Relaxed structures: Ta5W

In Ta5W, a fraction x of the Ta atoms was replaced by Nb. Every composition used one cell of 6 atoms with 5 of these sites, and the atoms and the lattice relaxed.

Ta5W (C2/m), relaxed in optPBE-vdW (VASP):
{"group": "C2/m", "cell": {"a": 10.45, "b": 3.284, "c": 6.624, "beta": 108.42}, "sites": [["Ta", "2a", 0, 0, 0], ["Ta", "4i", 0.1613, 0.5, 0.3364], ["Ta", "4i", 0.1649, 0.5, 0.8274], ["W", "2c", 0, 0, 0.5]]}

Ta5W (C2/m), relaxed in HSE12s (our DFT code):
{"group": "C2/m", "cell": {"a": 10.405, "b": 3.26, "c": 6.599, "beta": 108.47}, "sites": [["Ta", "2a", 0, 0, 0], ["Ta", "4i", 0.159, 0.5, 0.3374], ["Ta", "4i", 0.1642, 0.5, 0.8253], ["W", "2c", 0, 0, 0.5]]}

Ta4NbW (C2/m), relaxed in PBEsol (our DFT code):
{"group": "C2/m", "cell": {"a": 10.32, "b": 3.242, "c": 6.524, "beta": 108.53}, "sites": [["Nb", "2a", 0, 0, 0], ["Ta", "4i", 0.162, 0.5, 0.3352], ["Ta", "4i", 0.1632, 0.5, 0.8276], ["W", "2c", 0, 0, 0.5]]}

Ta2Nb3W (Cm), relaxed in PBEsol (our DFT code):
{"group": "Cm", "cell": {"a": 10.286, "b": 3.239, "c": 6.516, "beta": 108.14}, "sites": [["Nb", "2a", 0.1638, 0.5, 0.3355], ["Nb", "2a", 0.1645, 0.5, 0.8286], ["Nb", "2a", 0.334, 0, 0.1715], ["Ta", "2a", 0.337, 0, 0.6631], ["Ta", "2a", 0.4996, 0.5, 0.001], ["W", "2a", 0.0012, 0, 0.5003]]}

Ta2Nb3W (Cm), relaxed in optPBE-vdW (VASP):
{"group": "Cm", "cell": {"a": 10.416, "b": 3.278, "c": 6.601, "beta": 108.11}, "sites": [["Nb", "2a", 0.1636, 0.5, 0.3356], ["Nb", "2a", 0.1645, 0.5, 0.8285], ["Nb", "2a", 0.3339, 0, 0.1716], ["Ta", "2a", 0.3373, 0, 0.663], ["Ta", "2a", 0.4995, 0.5, 0.001], ["W", "2a", 0.0012, 0, 0.5003]]}

Ta2Nb3W (Cm), relaxed in HSE12s (our DFT code):
{"group": "Cm", "cell": {"a": 10.331, "b": 3.252, "c": 6.594, "beta": 108.04}, "sites": [["Nb", "2a", 0.1616, 0.5, 0.3364], ["Nb", "2a", 0.1641, 0.5, 0.8268], ["Nb", "2a", 0.3334, 0, 0.1734], ["Ta", "2a", 0.3394, 0, 0.6617], ["Ta", "2a", 0.4992, 0.5, 0.0015], ["W", "2a", 0.0024, 0, 0.5003]]}

Ta2Nb3W (Cm), relaxed in HSE06 (our DFT code):
{"group": "Cm", "cell": {"a": 10.335, "b": 3.252, "c": 6.592, "beta": 108.02}, "sites": [["Nb", "2a", 0.1618, 0.5, 0.3361], ["Nb", "2a", 0.1641, 0.5, 0.8271], ["Nb", "2a", 0.3333, 0, 0.1729], ["Ta", "2a", 0.3393, 0, 0.6621], ["Ta", "2a", 0.4991, 0.5, 0.0014], ["W", "2a", 0.0024, 0, 0.5004]]}

TaNb4W (C2/m), relaxed in PBEsol (our DFT code):
{"group": "C2/m", "cell": {"a": 10.299, "b": 3.239, "c": 6.511, "beta": 108.55}, "sites": [["Nb", "4i", 0.1638, 0.5, 0.3365], ["Nb", "4i", 0.1657, 0.5, 0.8285], ["Ta", "2a", 0, 0, 0], ["W", "2c", 0, 0, 0.5]]}

Nb5W (C2/m), relaxed in optPBE-vdW (VASP):
{"group": "C2/m", "cell": {"a": 10.424, "b": 3.279, "c": 6.584, "beta": 108.52}, "sites": [["Nb", "2a", 0, 0, 0], ["Nb", "4i", 0.1639, 0.5, 0.3358], ["Nb", "4i", 0.164, 0.5, 0.8284], ["W", "2c", 0, 0, 0.5]]}

Nb5W (C2/m), relaxed in HSE12s (our DFT code):
{"group": "C2/m", "cell": {"a": 10.422, "b": 3.242, "c": 6.543, "beta": 109.08}, "sites": [["Nb", "2a", 0, 0, 0], ["Nb", "4i", 0.1622, 0.5, 0.3358], ["Nb", "4i", 0.1634, 0.5, 0.8267], ["W", "2c", 0, 0, 0.5]]}
